Relaxed structures: CdS

In CdS, a fraction x of the S atoms was replaced by Se. Every composition used one cell of 8 atoms with 4 of these sites, and the atoms and the lattice relaxed.

Cd4SeS3 (Pm-3m), relaxed in PBE (VASP):
{"group": "Pm-3m", "cell": {"a": 5.565}, "sites": [["Cd", "1a", 0, 0, 0], ["Cd", "3c", 0, 0.5, 0.5], ["S", "3d", 0, 0, 0.5], ["Se", "1b", 0.5, 0.5, 0.5]]}

Cd2SeS (P4/mmm), relaxed in PBE (VASP):
{"group": "P4/mmm", "cell": {"a": 3.979, "c": 5.626}, "sites": [["Cd", "1a", 0, 0, 0], ["Cd", "1d", 0.5, 0.5, 0.5], ["S", "1c", 0.5, 0.5, 0], ["Se", "1b", 0, 0, 0.5]]}

Cd2SeS (P4/mmm), relaxed in r2SCAN+D4 (VASP):
{"group": "P4/mmm", "cell": {"a": 3.932, "c": 5.561}, "sites": [["Cd", "1a", 0, 0, 0], ["Cd", "1d", 0.5, 0.5, 0.5], ["S", "1c", 0.5, 0.5, 0], ["Se", "1b", 0, 0, 0.5]]}

Cd4Se3S (Pm-3m), relaxed in PBE (VASP):
{"group": "Pm-3m", "cell": {"a": 5.686}, "sites": [["Cd", "1b", 0.5, 0.5, 0.5], ["Cd", "3d", 0, 0, 0.5], ["S", "1a", 0, 0, 0], ["Se", "3c", 0, 0.5, 0.5]]}

CdSe (Fm-3m), relaxed in PBE (VASP):
{"group": "Fm-3m", "cell": {"a": 5.742}, "sites": [["Cd", "4a", 0, 0, 0], ["Se", "4b", 0, 0, 0.5]]}
